Relaxed structures: Mg2CdZn2Se5

Films of Mg2CdZn2Se5 with (11-20) faces were cut to different thicknesses. Each has the bulk's composition, and bare surfaces. Indices refer to the conventional cell of the ordered crystal (R3m). The in-plane lattice was held at the bulk's, and all atoms relaxed.

Mg2CdZn2Se5 (R3m), relaxed in HSE06:
{"group": "R3m", "cell": {"a": 4.16, "c": 51.174}, "sites": [["Cd", "3a", 0, 0, 0.9989], ["Mg", "3a", 0, 0, 0.4011], ["Mg", "3a", 0, 0, 0.8022], ["Se", "3a", 0, 0, 0.0506], ["Se", "3a", 0, 0, 0.2493], ["Se", "3a", 0, 0, 0.4514], ["Se", "3a", 0, 0, 0.6455], ["Se", "3a", 0, 0, 0.8526], ["Zn", "3a", 0, 0, 0.2011], ["Zn", "3a", 0, 0, 0.5973]]}

Mg2CdZn2Se5 (R3m), relaxed in PBEsol:
{"group": "R3m", "cell": {"a": 4.124, "c": 50.831}, "sites": [["Cd", "3a", 0, 0, 0.0015], ["Mg", "3a", 0, 0, 0.1973], ["Mg", "3a", 0, 0, 0.5991], ["Se", "3a", 0, 0, 0.1466], ["Se", "3a", 0, 0, 0.3549], ["Se", "3a", 0, 0, 0.5486], ["Se", "3a", 0, 0, 0.7505], ["Se", "3a", 0, 0, 0.95], ["Zn", "3a", 0, 0, 0.4029], ["Zn", "3a", 0, 0, 0.7986]]}

Mg2CdZn2Se5 (R3m), relaxed in r2SCAN+D3(BJ)-ATM:
{"group": "R3m", "cell": {"a": 4.126, "c": 50.855}, "sites": [["Cd", "3a", 0, 0, 0.0012], ["Mg", "3a", 0, 0, 0.1975], ["Mg", "3a", 0, 0, 0.5988], ["Se", "3a", 0, 0, 0.1471], ["Se", "3a", 0, 0, 0.355], ["Se", "3a", 0, 0, 0.5485], ["Se", "3a", 0, 0, 0.7507], ["Se", "3a", 0, 0, 0.9495], ["Zn", "3a", 0, 0, 0.403], ["Zn", "3a", 0, 0, 0.7988]]}

The (11-20) surface of Mg2CdZn2Se5 (R3m), 4.1 Å film, relaxed in HSE06:
20
Lattice="17.2266 -0.0047 0 -1.0025 7.1346 0 0 0 15.0618" pbc="T T F"
Se 14.215 3.45 6.188
Se 0.235 6.23 6.229
Se 4.187 1.656 6.476
Se 7.243 4.146 6.484
Se 10.681 6.698 6.53
Cd 16.532 3.987 7.145
Zn 2.368 6.647 7.196
Zn 6.383 2.053 7.292
Mg 9.539 4.602 7.324
Mg 12.79 5.099 7.507
Mg 13.291 1.532 7.555
Mg 10.04 1.034 7.738
Zn 5.882 5.62 7.77
Cd 17.034 0.42 7.916
Zn 2.87 3.079 7.866
Se 11.182 3.13 8.532
Se 7.744 0.579 8.578
Se 3.686 5.223 8.585
Se 0.736 2.663 8.832
Se 13.714 7.017 8.874

The (11-20) surface of Mg2CdZn2Se5 (R3m), 4.1 Å film, relaxed in PBEsol:
20
Lattice="17.11 -0.0001 0 -0.9937 7.0727 0 0 0 15.0618" pbc="T T F"
Se 14.14 3.435 6.166
Se 0.246 6.167 6.224
Se 4.155 1.63 6.475
Se 7.177 4.095 6.479
Se 10.618 6.658 6.503
Cd 16.428 3.952 7.167
Zn 2.353 6.579 7.209
Zn 6.328 2.022 7.305
Mg 9.458 4.592 7.359
Mg 12.715 5.075 7.497
Mg 13.211 1.539 7.565
Mg 9.955 1.056 7.703
Zn 5.831 5.558 7.757
Cd 16.925 0.415 7.895
Zn 2.85 3.043 7.853
Se 7.674 0.558 8.583
Se 11.115 3.121 8.559
Se 3.658 5.166 8.587
Se 0.743 2.631 8.838
Se 13.643 6.971 8.895

The (11-20) surface of Mg2CdZn2Se5 (R3m), 4.1 Å film, relaxed in r2SCAN:
20
Lattice="17.1857 -0.0014 0 -0.9987 7.108 0 0 0 15.0618" pbc="T T F"
Se 14.199 3.434 6.188
Se 0.256 6.193 6.211
Se 4.171 1.652 6.485
Se 7.212 4.133 6.499
Se 10.655 6.681 6.531
Cd 16.509 3.965 7.164
Zn 2.363 6.623 7.194
Zn 6.351 2.052 7.299
Mg 9.502 4.606 7.345
Mg 12.765 5.079 7.503
Mg 13.265 1.525 7.559
Mg 10.002 1.052 7.716
Zn 5.852 5.606 7.763
Cd 17.009 0.411 7.898
Zn 2.862 3.069 7.867
Se 11.154 3.127 8.531
Se 7.712 0.579 8.563
Se 3.671 5.206 8.577
Se 0.755 2.639 8.851
Se 13.7 6.988 8.873

The (11-20) surface of Mg2CdZn2Se5 (R3m), 6.2 Å film, relaxed in HSE06:
30
Lattice="17.2266 -0.0047 0 -1.0025 7.1346 0 0 0 17.1236" pbc="T T F"
Se 0.229 6.169 6.222
Se 11.127 0.277 6.347
Se 14.167 3.197 6.315
Se 4.102 1.762 6.446
Se 6.987 4.536 6.445
Mg 13.527 0.822 6.786
Cd 16.635 3.781 6.757
Mg 9.414 5.067 6.811
Zn 2.466 6.632 6.943
Zn 6.371 2.284 6.986
Se 7.621 0.89 8.562
Mg 10.211 1.231 8.562
Se 0.776 2.473 8.562
Zn 3.246 2.739 8.562
Se 10.717 3.765 8.562
Mg 13.296 4.13 8.562
Se 3.657 5.247 8.562
Zn 6.153 5.528 8.562
Se 13.814 6.667 8.562
Cd -0.734 7.007 8.562
Zn 6.371 2.284 10.138
Zn 2.466 6.632 10.18
Mg 13.527 0.822 10.338
Mg 9.414 5.067 10.312
Cd 16.635 3.781 10.367
Se 4.102 1.762 10.677
Se 6.987 4.536 10.678
Se 11.127 0.277 10.777
Se 14.167 3.197 10.808
Se 0.229 6.169 10.902

The (11-20) surface of Mg2CdZn2Se5 (R3m), 6.2 Å film, relaxed in PBEsol:
30
Lattice="17.11 -0.0001 0 -0.9937 7.0727 0 0 0 17.1236" pbc="T T F"
Se 0.241 6.125 6.225
Se 11.043 0.288 6.328
Se 14.08 3.198 6.298
Se 4.064 1.746 6.459
Se 6.9 4.492 6.452
Mg 13.445 0.823 6.797
Cd 16.52 3.771 6.812
Mg 9.333 5.021 6.826
Zn 6.305 2.266 7.043
Zn 2.442 6.58 6.999
Se 7.563 0.86 8.562
Mg 10.153 1.205 8.562
Se 0.796 2.443 8.562
Zn 3.241 2.707 8.562
Se 10.659 3.73 8.562
Mg 13.234 4.091 8.562
Se 3.642 5.185 8.562
Zn 6.113 5.466 8.562
Se 13.763 6.618 8.562
Cd -0.691 6.929 8.562
Zn 6.305 2.266 10.081
Zn 2.442 6.58 10.125
Mg 13.445 0.823 10.327
Cd 16.52 3.771 10.311
Mg 9.333 5.021 10.298
Se 4.064 1.746 10.665
Se 6.9 4.492 10.671
Se 11.043 0.288 10.795
Se 14.08 3.198 10.826
Se 0.241 6.125 10.898

The (11-20) surface of Mg2CdZn2Se5 (R3m), 6.2 Å film, relaxed in r2SCAN:
30
Lattice="17.1857 -0.0014 0 -0.9987 7.108 0 0 0 17.1236" pbc="T T F"
Se 0.248 6.152 6.215
Se 11.101 0.275 6.347
Se 14.133 3.198 6.315
Se 4.092 1.755 6.457
Se 6.953 4.514 6.454
Mg 13.501 0.821 6.779
Cd 16.596 3.778 6.776
Mg 9.383 5.042 6.807
Zn 6.342 2.281 7.019
Zn 2.459 6.616 6.972
Se 7.596 0.877 8.562
Mg 10.184 1.224 8.562
Se 0.793 2.461 8.562
Zn 3.247 2.728 8.562
Se 10.688 3.752 8.562
Mg 13.263 4.124 8.562
Se 3.651 5.224 8.562
Zn 6.134 5.503 8.562
Se 13.795 6.653 8.562
Cd -0.709 6.967 8.562
Zn 6.342 2.281 10.105
Zn 2.459 6.616 10.152
Mg 13.501 0.821 10.345
Cd 16.596 3.778 10.348
Mg 9.383 5.042 10.317
Se 4.092 1.755 10.667
Se 6.953 4.514 10.669
Se 11.101 0.275 10.776
Se 14.133 3.198 10.808
Se 0.248 6.152 10.909

The (11-20) surface of Mg2CdZn2Se5 (R3m), 8.2 Å film, relaxed in HSE06:
40
Lattice="17.2266 -0.0047 0 -1.0025 7.1346 0 0 0 19.1854" pbc="T T F"
Se 0.275 6.14 6.117
Se 14.176 3.206 6.249
Se 11.099 0.286 6.276
Se 6.979 4.524 6.443
Se 4.105 1.757 6.454
Cd 16.615 3.818 6.827
Mg 13.459 0.881 6.863
Mg 9.365 5.13 6.953
Zn 2.438 6.65 7.033
Zn 6.335 2.313 7.121
Cd -0.828 7.081 8.303
Mg 10.146 1.298 8.398
Mg 13.264 4.185 8.413
Zn 6.091 5.589 8.449
Zn 3.187 2.803 8.458
Se 0.737 2.504 8.616
Se 10.703 3.801 8.634
Se 3.63 5.279 8.632
Se 13.764 6.705 8.586
Se 7.587 0.92 8.651
Se 7.086 4.487 10.534
Se 11.204 0.234 10.551
Se 4.131 1.711 10.554
Se 14.266 3.138 10.599
Se 0.236 6.071 10.57
Zn 6.593 2.022 10.737
Zn 2.686 6.37 10.728
Mg 13.765 0.618 10.772
Mg 9.645 4.866 10.787
Cd -0.326 3.514 10.883
Zn 5.834 5.88 12.064
Mg 9.866 1.563 12.232
Zn 2.939 3.083 12.153
Mg 12.957 4.449 12.323
Cd 17.116 0.251 12.358
Se 7.48 0.957 12.742
Se 3.604 5.324 12.731
Se 10.598 3.853 12.91
Se 13.675 6.773 12.936
Se 0.777 2.572 13.069

The (11-20) surface of Mg2CdZn2Se5 (R3m), 8.2 Å film, relaxed in PBEsol:
40
Lattice="17.11 -0.0001 0 -0.9937 7.0727 0 0 0 19.1854" pbc="T T F"
Se 0.294 6.084 6.125
Se 14.096 3.201 6.231
Se 11.014 0.293 6.253
Se 4.064 1.741 6.48
Se 6.895 4.481 6.467
Mg 13.367 0.887 6.891
Cd 16.499 3.805 6.894
Mg 9.278 5.097 7.005
Zn 2.412 6.598 7.091
Zn 6.264 2.298 7.183
Cd -0.792 7.008 8.303
Mg 10.072 1.288 8.382
Mg 13.2 4.153 8.407
Zn 3.175 2.773 8.477
Zn 6.043 5.531 8.468
Se 0.751 2.475 8.636
Se 3.606 5.223 8.649
Se 13.708 6.659 8.6
Se 7.52 0.898 8.668
Se 10.646 3.771 8.663
Se 11.142 0.234 10.522
Se 4.103 1.687 10.537
Se 7.023 4.435 10.518
Se 0.255 6.011 10.55
Se 14.204 3.123 10.585
Zn 6.539 1.994 10.717
Zn 2.678 6.31 10.708
Mg 13.697 0.616 10.778
Mg 9.575 4.825 10.803
Cd -0.295 3.471 10.883
Zn 5.767 5.834 12.002
Zn 2.909 3.062 12.095
Mg 9.775 1.561 12.18
Cd 16.996 0.269 12.291
Mg 12.87 4.423 12.294
Se 7.392 0.945 12.719
Se 3.568 5.277 12.705
Se 10.517 3.829 12.933
Se 13.599 6.737 12.955
Se 0.79 2.548 13.06

The (11-20) surface of Mg2CdZn2Se5 (R3m), 8.2 Å film, relaxed in r2SCAN:
40
Lattice="17.1857 -0.0014 0 -0.9987 7.108 0 0 0 19.1854" pbc="T T F"
Se 0.299 6.118 6.107
Se 11.069 0.286 6.277
Se 14.147 3.205 6.252
Se 4.091 1.751 6.475
Se 6.943 4.503 6.46
Mg 13.431 0.879 6.85
Cd 16.58 3.816 6.853
Mg 9.333 5.107 6.949
Zn 2.43 6.633 7.058
Zn 6.303 2.31 7.154
Cd -0.81 7.045 8.294
Mg 10.117 1.294 8.4
Mg 13.235 4.175 8.418
Zn 3.187 2.792 8.474
Zn 6.073 5.564 8.461
Se 0.752 2.492 8.627
Se 10.676 3.79 8.633
Se 3.623 5.257 8.633
Se 13.74 6.69 8.583
Se 7.559 0.912 8.653
Se 7.06 4.466 10.532
Se 11.175 0.236 10.552
Se 4.122 1.703 10.552
Se 14.239 3.136 10.603
Se 0.253 6.046 10.559
Zn 6.572 2.011 10.724
Zn 2.688 6.346 10.712
Mg 13.735 0.622 10.767
Mg 9.618 4.848 10.785
Cd -0.311 3.491 10.892
Zn 5.803 5.864 12.032
Zn 2.929 3.079 12.127
Mg 9.832 1.553 12.236
Cd 17.079 0.262 12.332
Mg 12.931 4.433 12.335
Se 7.443 0.949 12.725
Se 3.592 5.305 12.71
Se 10.569 3.84 12.908
Se 13.648 6.759 12.933
Se 0.799 2.564 13.079

The (11-20) surface of Mg2CdZn2Se5 (R3m), 8.2 Å film, relaxed in r2SCAN+D3(BJ)-ATM:
40
Lattice="17.1182 -0.0004 0 -0.9944 7.0772 0 0 0 19.1854" pbc="T T F"
Se 0.298 6.09 6.103
Se 11.021 0.289 6.275
Se 14.088 3.197 6.252
Se 4.072 1.747 6.475
Se 6.913 4.49 6.459
Mg 13.378 0.875 6.855
Cd 16.516 3.796 6.865
Mg 9.298 5.084 6.955
Zn 2.42 6.603 7.064
Zn 6.278 2.302 7.16
Cd -0.806 7.009 8.29
Mg 10.078 1.288 8.401
Mg 13.184 4.157 8.42
Zn 3.177 2.78 8.477
Zn 6.052 5.542 8.463
Se 0.751 2.477 8.637
Se 10.635 3.775 8.641
Se 3.61 5.235 8.638
Se 13.687 6.662 8.589
Se 7.531 0.909 8.66
Se 11.132 0.236 10.545
Se 4.107 1.696 10.547
Se 7.034 4.448 10.526
Se 0.253 6.016 10.549
Se 14.184 3.124 10.597
Zn 6.549 2.003 10.722
Zn 2.68 6.318 10.709
Mg 13.682 0.618 10.765
Mg 9.581 4.826 10.785
Cd -0.309 3.471 10.895
Zn 5.781 5.84 12.025
Zn 2.918 3.064 12.121
Mg 9.796 1.545 12.23
Cd 17.013 0.258 12.32
Mg 12.881 4.413 12.331
Se 7.411 0.951 12.726
Se 3.575 5.286 12.71
Se 10.524 3.828 12.91
Se 13.59 6.736 12.933
Se 0.795 2.551 13.083
